Relaxed structures: Hf3S4Se2

In Hf3S4Se2, one Se atom in 6 (site 2 of 2) was replaced by As or Bi. All runs used one cell of 27 atoms, in which the atoms and the lattice relaxed.

As substituting for Se (site 2 of 2) in Hf3S4Se2 (Cm), 1 in 6, relaxed in PBE+D3(BJ) (VASP):
27
Lattice="8.6267 -0.0012 0 1.7242 -6.4436 -5.4009 -1.7242 6.4436 -5.4009" pbc="T T T"
S 1.772 -0.362 -9.009
S 6.888 0.321 -8.999
Hf 2.348 2.089 -8.999
S 8.097 -2.527 -7.206
Se 4.466 -1.696 -7.219
Hf 0.014 -0.039 -7.201
S 4.099 1.776 -7.222
Se 0.449 2.585 -7.197
Hf 4.649 4.268 -7.169
S 5.812 -4.651 -5.401
Se 2.168 -3.851 -5.401
Hf 6.384 -2.171 -5.401
S 1.771 -0.369 -5.401
S 6.891 0.315 -5.401
Hf 2.385 2.098 -5.401
S 6.413 3.929 -5.401
As 2.693 4.768 -5.401
Hf 6.897 6.418 -5.401
S 8.097 -2.527 -3.596
Se 4.466 -1.696 -3.583
Hf 0.014 -0.039 -3.6
S 4.099 1.776 -3.579
Se 0.449 2.585 -3.605
Hf 4.649 4.268 -3.633
S 1.772 -0.362 -1.793
S 6.888 0.321 -1.802
Hf 2.348 2.089 -1.803

Bi substituting for Se (site 2 of 2) in Hf3S4Se2 (Cm), 1 in 6, relaxed in PBE+D3(BJ) (VASP):
27
Lattice="8.7312 -0.0996 0 1.819 -6.5397 -5.4067 -1.819 6.5397 -5.4067" pbc="T T T"
S 1.765 -0.338 -9.018
S 6.986 0.191 -9.013
Hf 2.319 2.126 -9.007
Se 4.584 -1.777 -7.26
S 8.235 -2.636 -7.177
Hf 8.737 -0.137 -7.207
S 4.107 1.744 -7.246
Se 0.458 2.586 -7.178
Hf 4.759 4.196 -7.222
S 5.881 -4.732 -5.407
Se 2.239 -3.928 -5.407
Hf 6.473 -2.258 -5.407
S 1.77 -0.421 -5.407
S 6.99 0.226 -5.407
Hf 2.421 1.973 -5.407
S 6.461 3.912 -5.407
Bi 2.477 5.006 -5.407
Hf 6.898 6.439 -5.407
S 8.235 -2.636 -3.636
Se 4.584 -1.777 -3.553
Hf 8.737 -0.137 -3.606
S 4.107 1.744 -3.567
Se 0.458 2.586 -3.635
Hf 4.759 4.196 -3.591
S 1.765 -0.338 -1.796
S 6.986 0.191 -1.8
Hf 2.319 2.126 -1.806
